Trigonal Ga2Al4As3Sb3 from first principles

This crystal was derived from Ga2B4As3Sb3 (P3m1; itself made from BAs by substitution) by replacing B by Al.

How was it computed?
We optimised the atoms and lattice with plane-wave r2SCAN in VASP, keeping the symmetry. We then ran G0W0@HSE06 (VASP) on the result. For comparison we relaxed it with PBEsol (VASP).

Computing times, on virtual CPUs of a shared Intel Xeon server
Method | k-points | One run
r2SCAN (VASP) | 8×8×1 | not given
r2SCAN (GPAW) | 8×8×1 | 8.5 min on 8 CPUs
PBEsol (VASP) | 8×8×1 | not given
r2SCAN+rVV10 (VASP) | 8×8×1 | not given
B3PW91 (VASP) | 4×4×1 | not given
HSE06 (VASP) | 4×4×1 | not given
G0W0@HSE06 (VASP) | 4×4×1 | not given
evGW0@r2SCAN (VASP) | 3×3×1 | not given
One run is the wall time to compute the 12-atom cell from scratch, at fixed geometry with those k-points, plus any analysis of its bands, orbitals and charges, which differs between methods. Semilocal runs correct the energies, forces and stresses of HSE06 (VASP) for a coarse k-mesh, and a single run's time leaves them out.

The G0W0@HSE06 gap is rough, as its basis and k-mesh aren't fully converged. Spin-orbit coupling is left out of the properties listed below, though the crystal holds Sb.

Where are the atoms?
The crystal is trigonal, P3m1 (No. 156), with a = 4.196 Å, c = 20.563 Å. Its sites are Al 1c (2/3, 1/3, 0.7137), 1b (1/3, 2/3, 0.5580), 1a (0, 0, 0.3805), 1c (2/3, 1/3, 0.2030); Ga 1a (0, 0, 0.8701), 1b (1/3, 2/3, 0.0264); As 1a (0, 0, 0.9897), 1c (2/3, 1/3, 0.8332), 1b (1/3, 2/3, 0.6777); Sb 1a (0, 0, 0.5098), 1c (2/3, 1/3, 0.3325), 1b (1/3, 2/3, 0.1555).

What does the calculation predict?
Property | Method and value
Band gap (eV) | r2SCAN gives 0.19, G0W0@HSE06 gives 0.96, PBEsol gives 0.00
Formation energy (eV/atom) | r2SCAN gives −0.347, PBEsol gives −0.198
Volume per atom (Å³) | r2SCAN gives 26.13, PBEsol gives 26.02
Bulk modulus (GPa) | r2SCAN gives 62, PBEsol gives 59

The r2SCAN gap is so narrow that the bands may be crossed or inverted. The self-consistent evGW0@r2SCAN in the program VASP gives a band gap of 1.00 eV.

What is known of its stability?
At 0 K, PBEsol finds no imaginary vibration at the zone centre.